Relaxed structures: Cd6S5Se

In Cd6S5Se, every Cd atom was replaced by Zn or Hg. Each began in the structure of Cd6S5Se, and the atoms and the lattice relaxed within its symmetry.

Cd6S5Se (P31m), relaxed in r2SCAN+D3(BJ) (our DFT code):
{"group": "P31m", "cell": {"a": 7.223, "c": 6.784}, "sites": [["Cd", "1a", 0, 0, 0.9856], ["Cd", "2b", "1/3", "2/3", 0.002], ["Cd", "3c", 0, 0.6565, 0.5038], ["S", "2b", "1/3", "2/3", 0.3762], ["S", "3c", 0, 0.6633, 0.8777], ["Se", "1a", 0, 0, 0.3754]]}

Cd6S5Se (P31m), relaxed in rev-vdW-DF2 (CP2K):
{"group": "P31m", "cell": {"a": 7.305, "c": 6.877}, "sites": [["Cd", "1a", 0, 0, 0.9857], ["Cd", "2b", "1/3", "2/3", 0.0024], ["Cd", "3c", 0, 0.656, 0.5042], ["S", "2b", "1/3", "2/3", 0.3758], ["S", "3c", 0, 0.6632, 0.8774], ["Se", "1a", 0, 0, 0.3752]]}

Zn6S5Se (P31m), relaxed in r2SCAN+D3(BJ) (our DFT code):
{"group": "P31m", "cell": {"a": 6.611, "c": 6.268}, "sites": [["S", "2b", "1/3", "2/3", 0.3752], ["S", "3c", 0, 0.663, 0.8761], ["Se", "1a", 0, 0, 0.3746], ["Zn", "1a", 0, 0, 0.9862], ["Zn", "2b", "1/3", "2/3", 0.0034], ["Zn", "3c", 0, 0.6549, 0.5053]]}

Zn6S5Se (P31m), relaxed in rev-vdW-DF2 (CP2K):
{"group": "P31m", "cell": {"a": 6.697, "c": 6.355}, "sites": [["S", "2b", "1/3", "2/3", 0.3755], ["S", "3c", 0, 0.6625, 0.876], ["Se", "1a", 0, 0, 0.3735], ["Zn", "1a", 0, 0, 0.9837], ["Zn", "2b", "1/3", "2/3", 0.0046], ["Zn", "3c", 0, 0.6545, 0.5055]]}

Hg6S5Se (P31m), relaxed in rev-vdW-DF2 (CP2K):
{"group": "P31m", "cell": {"a": 7.386, "c": 6.98}, "sites": [["Hg", "1a", 0, 0, 0.9847], ["Hg", "2b", "1/3", "2/3", 0.0031], ["Hg", "3c", 0, 0.6564, 0.5048], ["S", "2b", "1/3", "2/3", 0.3757], ["S", "3c", 0, 0.6631, 0.8771], ["Se", "1a", 0, 0, 0.3741]]}

Hg6S5Se (P31m), held on the lattice of Cd6S5Se, relaxed in rev-vdW-DF2 (CP2K):
{"group": "P31m", "cell": {"a": 7.305, "c": 6.877}, "sites": [["Hg", "1a", 0, 0, 0.9831], ["Hg", "2b", "1/3", "2/3", 0.0029], ["Hg", "3c", 0, 0.6564, 0.5046], ["S", "2b", "1/3", "2/3", 0.376], ["S", "3c", 0, 0.6629, 0.8778], ["Se", "1a", 0, 0, 0.3738]]}
